Relaxed structures: Fe2PdNi5

In Fe2PdNi5, a fraction x of the Pd atoms was replaced by Pt. Every composition used one cell of 16 atoms with 2 of these sites, and the atoms and the lattice relaxed.

Fe2PdNi5 (Pbam), spin-polarized, relaxed in r2SCAN (VASP):
{"group": "Pbam", "cell": {"a": 5.077, "b": 10.129, "c": 3.569}, "sites": [["Fe", "4g", 0.2398, 0.1301, 0], ["Ni", "2b", 0, 0, 0.5], ["Ni", "4g", 0.2432, 0.871, 0], ["Ni", "4h", 0.0007, 0.2467, 0.5], ["Pd", "2d", 0, 0.5, 0.5]]}

Fe4PdPtNi10 (P2/m), spin-polarized, relaxed in PBEsol (VASP):
{"group": "P2/m", "cell": {"a": 5.048, "b": 3.539, "c": 10.08, "beta": 90.14}, "sites": [["Fe", "2m", 0.2398, 0, 0.1298], ["Fe", "2m", 0.2609, 0, 0.6308], ["Ni", "1b", 0, 0.5, 0], ["Ni", "1h", 0.5, 0.5, 0.5], ["Ni", "2m", 0.2428, 0, 0.8714], ["Ni", "2m", 0.2565, 0, 0.371], ["Ni", "2n", 0.0007, 0.5, 0.2468], ["Ni", "2n", 0.4994, 0.5, 0.7479], ["Pd", "1e", 0.5, 0.5, 0], ["Pt", "1f", 0, 0.5, 0.5]]}

Fe2PtNi5 (Pbam), spin-polarized, relaxed in PBEsol (VASP):
{"group": "Pbam", "cell": {"a": 5.053, "b": 10.092, "c": 3.543}, "sites": [["Fe", "4g", 0.2397, 0.1305, 0], ["Ni", "2b", 0, 0, 0.5], ["Ni", "4g", 0.243, 0.8714, 0], ["Ni", "4h", 0.0011, 0.2477, 0.5], ["Pt", "2d", 0, 0.5, 0.5]]}
